Relaxed structures: PtCu4

One point defect at a time was put into PtCu4: Cu vacancy (next to 9 Cu and 3 Pt); Pt vacancy. The perfect cell has 35 atoms. Its lattice was held, and the atoms relaxed.

A neutral Cu vacancy (next to 9 Cu and 3 Pt) in PtCu4 (R-3m), 35-atom cell, relaxed in LDA:
{"group": "R3", "cell": {"a": 6.863, "c": 30.734}, "sites": [["Cu", "3a", 0, 0, 0.1583], ["Cu", "3a", 0, 0, 0.5563], ["Cu", "3a", 0, 0, 0.7611], ["Cu", "9b", 0.0468, 0.8082, 0.4276], ["Cu", "9b", 0.0474, 0.8088, 0.2229], ["Cu", "9b", 0.0477, 0.8097, 0.8253], ["Cu", "9b", 0.0477, 0.8083, 0.6199], ["Cu", "9b", 0.1418, 0.4275, 0.9532], ["Cu", "9b", 0.1423, 0.4292, 0.1583], ["Cu", "9b", 0.1426, 0.4282, 0.761], ["Cu", "9b", 0.1455, 0.4319, 0.5568], ["Pt", "3a", 0, 0, 0.357], ["Pt", "9b", 0.0474, 0.8109, 0.0229], ["Pt", "9b", 0.1419, 0.4283, 0.3568]]}

A neutral Pt vacancy in PtCu4 (R-3m), 35-atom cell, relaxed in LDA:
{"group": "R-3", "cell": {"a": 6.863, "c": 30.734}, "sites": [["Cu", "6c", 0, 0, 0.0966], ["Cu", "6c", 0, 0, 0.3009], ["Cu", "18f", 0.0462, 0.8074, 0.7633], ["Cu", "18f", 0.0467, 0.813, 0.5693], ["Cu", "18f", 0.0471, 0.8088, 0.9676], ["Cu", "18f", 0.0476, 0.8101, 0.3659], ["Pt", "18f", 0.0547, 0.8091, 0.1668]]}
